Relaxed structures: TaNbVN3

The V and Ta atoms of TaNbVN3 were arranged in different patterns on the sites that they share. All patterns used one cell of 12 atoms with 4 of these sites, and the atoms and the lattice relaxed.

TaNbVN3 (P-6m2), P-6m2 order with 14% unlike pairs, relaxed in r2SCAN (VASP):
{"group": "P-6m2", "cell": {"a": 2.891, "c": 16.813}, "sites": [["N", "2i", "2/3", "1/3", 0.0866], ["N", "2i", "2/3", "1/3", 0.2415], ["N", "2i", "2/3", "1/3", 0.4133], ["Nb", "1a", 0, 0, 0], ["Nb", "1b", 0, 0, 0.5], ["Ta", "2g", 0, 0, 0.3271], ["V", "2g", 0, 0, 0.1635]]}

TaNbVN3 (P-6m2), P-6m2 order with 14% unlike pairs, relaxed in LDA (Quantum ESPRESSO):
{"group": "P-6m2", "cell": {"a": 2.854, "c": 16.596}, "sites": [["N", "2i", "2/3", "1/3", 0.0869], ["N", "2i", "2/3", "1/3", 0.2409], ["N", "2i", "2/3", "1/3", 0.4131], ["Nb", "1a", 0, 0, 0], ["Nb", "1b", 0, 0, 0.5], ["Ta", "2g", 0, 0, 0.3269], ["V", "2g", 0, 0, 0.1634]]}

TaNbVN3 (P-6m2), P-6m2 order with 0% unlike pairs, relaxed in r2SCAN (VASP):
{"group": "P-6m2", "cell": {"a": 2.89, "c": 16.819}, "sites": [["N", "1e", "2/3", "1/3", 0], ["N", "1f", "2/3", "1/3", 0.5], ["N", "2i", "2/3", "1/3", 0.1548], ["N", "2i", "2/3", "1/3", 0.3279], ["Nb", "2g", 0, 0, 0.2407], ["Ta", "2g", 0, 0, 0.4135], ["V", "2g", 0, 0, 0.0772]]}

TaNbVN3 (P-6m2), P-6m2 order with 0% unlike pairs, relaxed in LDA (Quantum ESPRESSO):
{"group": "P-6m2", "cell": {"a": 2.853, "c": 16.599}, "sites": [["N", "1e", "2/3", "1/3", 0], ["N", "1f", "2/3", "1/3", 0.5], ["N", "2i", "2/3", "1/3", 0.1541], ["N", "2i", "2/3", "1/3", 0.3277], ["Nb", "2g", 0, 0, 0.2404], ["Ta", "2g", 0, 0, 0.4134], ["V", "2g", 0, 0, 0.077]]}
